Relaxed structures: Ta3W2Mo

In Ta3W2Mo, every Mo atom was replaced by Ti, Nb or Ru. Each began in the structure of Ta3W2Mo, and the atoms and the lattice relaxed within its symmetry.

Ta3W2Mo (Cmm2), relaxed in PBEsol (our DFT code):
{"group": "Cmm2", "cell": {"a": 3.197, "b": 4.591, "c": 13.477}, "sites": [["Mo", "2b", 0, 0.5, 0.5022], ["Ta", "2a", 0, 0, 0.3379], ["Ta", "2a", 0, 0, 0.6673], ["Ta", "2b", 0, 0.5, 0.1626], ["W", "2a", 0, 0, 0.9951], ["W", "2b", 0, 0.5, 0.8349]]}

Ta3W2Mo (Cmm2), relaxed in optB88-vdW (VASP):
{"group": "Cmm2", "cell": {"a": 3.225, "b": 4.638, "c": 13.592}, "sites": [["Mo", "2b", 0, 0.5, 0.5023], ["Ta", "2a", 0, 0, 0.3378], ["Ta", "2a", 0, 0, 0.6677], ["Ta", "2b", 0, 0.5, 0.1622], ["W", "2a", 0, 0, 0.9947], ["W", "2b", 0, 0.5, 0.8353]]}

Ta3W2Mo (Cmm2), relaxed in r2SCAN+rVV10 (our DFT code):
{"group": "Cmm2", "cell": {"a": 3.21, "b": 4.609, "c": 13.504}, "sites": [["Mo", "2b", 0, 0.5, 0.5022], ["Ta", "2a", 0, 0, 0.3378], ["Ta", "2a", 0, 0, 0.6674], ["Ta", "2b", 0, 0.5, 0.1625], ["W", "2a", 0, 0, 0.9949], ["W", "2b", 0, 0.5, 0.8351]]}

Ta3W2Mo (Cmm2), relaxed in TM (VASP):
{"group": "Cmm2", "cell": {"a": 3.215, "b": 4.608, "c": 13.542}, "sites": [["Mo", "2b", 0, 0.5, 0.5021], ["Ta", "2a", 0, 0, 0.3376], ["Ta", "2a", 0, 0, 0.6674], ["Ta", "2b", 0, 0.5, 0.1627], ["W", "2a", 0, 0, 0.9952], ["W", "2b", 0, 0.5, 0.835]]}

Ta3W2Mo (Cmm2), relaxed in HSE06 (our DFT code):
{"group": "Cmm2", "cell": {"a": 3.203, "b": 4.654, "c": 13.468}, "sites": [["Mo", "2b", 0, 0.5, 0.5023], ["Ta", "2a", 0, 0, 0.3397], ["Ta", "2a", 0, 0, 0.6662], ["Ta", "2b", 0, 0.5, 0.1624], ["W", "2a", 0, 0, 0.9945], ["W", "2b", 0, 0.5, 0.8348]]}

Ta3W2Mo (Cmm2), relaxed in HISS (our DFT code):
{"group": "Cmm2", "cell": {"a": 3.195, "b": 4.661, "c": 13.438}, "sites": [["Mo", "2b", 0, 0.5, 0.5024], ["Ta", "2a", 0, 0, 0.3404], ["Ta", "2a", 0, 0, 0.6661], ["Ta", "2b", 0, 0.5, 0.1621], ["W", "2a", 0, 0, 0.9941], ["W", "2b", 0, 0.5, 0.8348]]}

Ta3W2Mo (Cmm2), relaxed in LDA (SIESTA):
{"group": "Cmm2", "cell": {"a": 3.177, "b": 4.557, "c": 13.392}, "sites": [["Mo", "2b", 0, 0.5, 0.502], ["Ta", "2a", 0, 0, 0.3374], ["Ta", "2a", 0, 0, 0.6673], ["Ta", "2b", 0, 0.5, 0.1629], ["W", "2a", 0, 0, 0.9957], ["W", "2b", 0, 0.5, 0.8347]]}

Ta3W2Ti (Cmm2), relaxed in PBEsol (our DFT code):
{"group": "Cmm2", "cell": {"a": 3.212, "b": 4.569, "c": 13.686}, "sites": [["Ta", "2a", 0, 0, 0.3321], ["Ta", "2a", 0, 0, 0.6727], ["Ta", "2b", 0, 0.5, 0.1597], ["Ti", "2b", 0, 0.5, 0.5032], ["W", "2a", 0, 0, 0.995], ["W", "2b", 0, 0.5, 0.8374]]}

Ta3W2Ti (Cmm2), relaxed in optB88-vdW (VASP):
{"group": "Cmm2", "cell": {"a": 3.239, "b": 4.61, "c": 13.8}, "sites": [["Ta", "2a", 0, 0, 0.3325], ["Ta", "2a", 0, 0, 0.6726], ["Ta", "2b", 0, 0.5, 0.1594], ["Ti", "2b", 0, 0.5, 0.5034], ["W", "2a", 0, 0, 0.9946], ["W", "2b", 0, 0.5, 0.8376]]}

Ta3W2Ti (Cmm2), relaxed in r2SCAN+rVV10 (our DFT code):
{"group": "Cmm2", "cell": {"a": 3.221, "b": 4.588, "c": 13.765}, "sites": [["Ta", "2a", 0, 0, 0.331], ["Ta", "2a", 0, 0, 0.6736], ["Ta", "2b", 0, 0.5, 0.1589], ["Ti", "2b", 0, 0.5, 0.5037], ["W", "2a", 0, 0, 0.9949], ["W", "2b", 0, 0.5, 0.838]]}

Ta3W2Ti (Cmm2), relaxed in HSE06 (our DFT code):
{"group": "Cmm2", "cell": {"a": 3.225, "b": 4.62, "c": 13.766}, "sites": [["Ta", "2a", 0, 0, 0.33], ["Ta", "2a", 0, 0, 0.6738], ["Ta", "2b", 0, 0.5, 0.1585], ["Ti", "2b", 0, 0.5, 0.5047], ["W", "2a", 0, 0, 0.9946], ["W", "2b", 0, 0.5, 0.8383]]}

Ta3W2Ti (Cmm2), relaxed in HISS (our DFT code):
{"group": "Cmm2", "cell": {"a": 3.235, "b": 4.618, "c": 13.717}, "sites": [["Ta", "2a", 0, 0, 0.3303], ["Ta", "2a", 0, 0, 0.6738], ["Ta", "2b", 0, 0.5, 0.1581], ["Ti", "2b", 0, 0.5, 0.5049], ["W", "2a", 0, 0, 0.9944], ["W", "2b", 0, 0.5, 0.8384]]}

Ta3W2Nb (Cmm2), relaxed in PBEsol (our DFT code):
{"group": "Cmm2", "cell": {"a": 3.215, "b": 4.603, "c": 13.69}, "sites": [["Nb", "2b", 0, 0.5, 0.5023], ["Ta", "2a", 0, 0, 0.3304], ["Ta", "2a", 0, 0, 0.6748], ["Ta", "2b", 0, 0.5, 0.159], ["W", "2a", 0, 0, 0.9952], ["W", "2b", 0, 0.5, 0.8383]]}

Ta3W2Nb (Cmm2), relaxed in optB88-vdW (VASP):
{"group": "Cmm2", "cell": {"a": 3.245, "b": 4.649, "c": 13.828}, "sites": [["Nb", "2b", 0, 0.5, 0.5025], ["Ta", "2a", 0, 0, 0.3296], ["Ta", "2a", 0, 0, 0.6758], ["Ta", "2b", 0, 0.5, 0.1584], ["W", "2a", 0, 0, 0.9948], ["W", "2b", 0, 0.5, 0.8389]]}

Ta3W2Nb (Cmm2), relaxed in r2SCAN+rVV10 (our DFT code):
{"group": "Cmm2", "cell": {"a": 3.227, "b": 4.619, "c": 13.749}, "sites": [["Nb", "2b", 0, 0.5, 0.5028], ["Ta", "2a", 0, 0, 0.3297], ["Ta", "2a", 0, 0, 0.6756], ["Ta", "2b", 0, 0.5, 0.1583], ["W", "2a", 0, 0, 0.9949], ["W", "2b", 0, 0.5, 0.8386]]}

Ta3W2Nb (Cmm2), relaxed in TM (VASP):
{"group": "Cmm2", "cell": {"a": 3.231, "b": 4.621, "c": 13.758}, "sites": [["Nb", "2b", 0, 0.5, 0.5026], ["Ta", "2a", 0, 0, 0.3302], ["Ta", "2a", 0, 0, 0.6749], ["Ta", "2b", 0, 0.5, 0.1589], ["W", "2a", 0, 0, 0.9952], ["W", "2b", 0, 0.5, 0.8383]]}

Ta3W2Nb (Cmm2), relaxed in HSE06 (our DFT code):
{"group": "Cmm2", "cell": {"a": 3.238, "b": 4.621, "c": 13.788}, "sites": [["Nb", "2b", 0, 0.5, 0.5039], ["Ta", "2a", 0, 0, 0.3294], ["Ta", "2a", 0, 0, 0.6758], ["Ta", "2b", 0, 0.5, 0.1577], ["W", "2a", 0, 0, 0.9946], ["W", "2b", 0, 0.5, 0.8386]]}

Ta3W2Nb (Cmm2), relaxed in HISS (our DFT code):
{"group": "Cmm2", "cell": {"a": 3.239, "b": 4.627, "c": 13.742}, "sites": [["Nb", "2b", 0, 0.5, 0.5042], ["Ta", "2a", 0, 0, 0.3292], ["Ta", "2a", 0, 0, 0.6759], ["Ta", "2b", 0, 0.5, 0.1577], ["W", "2a", 0, 0, 0.9945], ["W", "2b", 0, 0.5, 0.8386]]}

Ta3W2Nb (Cmm2), relaxed in LDA (SIESTA):
{"group": "Cmm2", "cell": {"a": 3.194, "b": 4.564, "c": 13.604}, "sites": [["Nb", "2b", 0, 0.5, 0.5021], ["Ta", "2a", 0, 0, 0.3302], ["Ta", "2a", 0, 0, 0.6745], ["Ta", "2b", 0, 0.5, 0.1596], ["W", "2a", 0, 0, 0.9957], ["W", "2b", 0, 0.5, 0.838]]}

Ta3W2Ru (Cmm2), relaxed in PBEsol (our DFT code):
{"group": "Cmm2", "cell": {"a": 3.195, "b": 4.586, "c": 13.266}, "sites": [["Ru", "2b", 0, 0.5, 0.5015], ["Ta", "2a", 0, 0, 0.3427], ["Ta", "2a", 0, 0, 0.6622], ["Ta", "2b", 0, 0.5, 0.1661], ["W", "2a", 0, 0, 0.9954], ["W", "2b", 0, 0.5, 0.8321]]}

Ta3W2Ru (Cmm2), relaxed in optB88-vdW (VASP):
{"group": "Cmm2", "cell": {"a": 3.226, "b": 4.634, "c": 13.371}, "sites": [["Ru", "2b", 0, 0.5, 0.5016], ["Ta", "2a", 0, 0, 0.3425], ["Ta", "2a", 0, 0, 0.6627], ["Ta", "2b", 0, 0.5, 0.1657], ["W", "2a", 0, 0, 0.9951], ["W", "2b", 0, 0.5, 0.8324]]}

Ta3W2Ru (Cmm2), relaxed in r2SCAN+rVV10 (our DFT code):
{"group": "Cmm2", "cell": {"a": 3.203, "b": 4.607, "c": 13.282}, "sites": [["Ru", "2b", 0, 0.5, 0.5014], ["Ta", "2a", 0, 0, 0.343], ["Ta", "2a", 0, 0, 0.6621], ["Ta", "2b", 0, 0.5, 0.1662], ["W", "2a", 0, 0, 0.9953], ["W", "2b", 0, 0.5, 0.832]]}

Ta3W2Ru (Cmm2), relaxed in HSE06 (our DFT code):
{"group": "Cmm2", "cell": {"a": 3.212, "b": 4.627, "c": 13.258}, "sites": [["Ru", "2b", 0, 0.5, 0.5011], ["Ta", "2a", 0, 0, 0.344], ["Ta", "2a", 0, 0, 0.6615], ["Ta", "2b", 0, 0.5, 0.1667], ["W", "2a", 0, 0, 0.995], ["W", "2b", 0, 0.5, 0.8317]]}

Ta3W2Ru (Cmm2), relaxed in HISS (our DFT code):
{"group": "Cmm2", "cell": {"a": 3.214, "b": 4.627, "c": 13.179}, "sites": [["Ru", "2b", 0, 0.5, 0.5012], ["Ta", "2a", 0, 0, 0.345], ["Ta", "2a", 0, 0, 0.661], ["Ta", "2b", 0, 0.5, 0.1667], ["W", "2a", 0, 0, 0.9947], ["W", "2b", 0, 0.5, 0.8314]]}
